Relaxed structures: TaNb2VO10

In TaNb2VO10, every Ta atom was replaced by P or Sb. Each began in the structure of TaNb2VO10, and the atoms and the lattice relaxed within its symmetry.

PNb2VO10 (Pm), unstable to distortion according to a learned potential, relaxed in PBE (VASP):
{"group": "Pm", "cell": {"a": 5.279, "b": 3.392, "c": 11.876, "beta": 99.41}, "sites": [["Nb", "1a", 0.3596, 0, 0.6182], ["Nb", "1a", 0.5203, 0, 0.382], ["O", "1a", 0.2186, 0, 0.4373], ["O", "1a", 0.365, 0, 0.2209], ["O", "1a", 0.4578, 0, 0.9928], ["O", "1a", 0.5147, 0, 0.7734], ["O", "1a", 0.6586, 0, 0.5563], ["O", "1a", 0.964, 0, 0.0485], ["O", "1b", 0.1954, 0.5, 0.6233], ["O", "1b", 0.2839, 0.5, 0.0813], ["O", "1b", 0.6805, 0.5, 0.3717], ["O", "1b", 0.8105, 0.5, 0.8884], ["P", "1a", 0.2621, 0, 0.0887], ["V", "1a", 0.709, 0, 0.9172]]}

SbNb2VO10 (Pm), unstable to distortion according to a learned potential, relaxed in PBE (VASP):
{"group": "Pm", "cell": {"a": 3.861, "b": 3.785, "c": 12.971, "beta": 92.55}, "sites": [["Nb", "1a", 0.2336, 0, 0.6121], ["Nb", "1a", 0.7368, 0, 0.3975], ["O", "1a", 0.2184, 0, 0.4309], ["O", "1a", 0.2281, 0, 0.7528], ["O", "1a", 0.2877, 0, 0.0705], ["O", "1a", 0.7455, 0, 0.5622], ["O", "1a", 0.7631, 0, 0.9449], ["O", "1a", 0.7631, 0, 0.2421], ["O", "1b", 0.2591, 0.5, 0.8879], ["O", "1b", 0.2801, 0.5, 0.5956], ["O", "1b", 0.678, 0.5, 0.3812], ["O", "1b", 0.7921, 0.5, 0.103], ["Sb", "1a", 0.2561, 0, 0.909], ["V", "1a", 0.7583, 0, 0.1103]]}
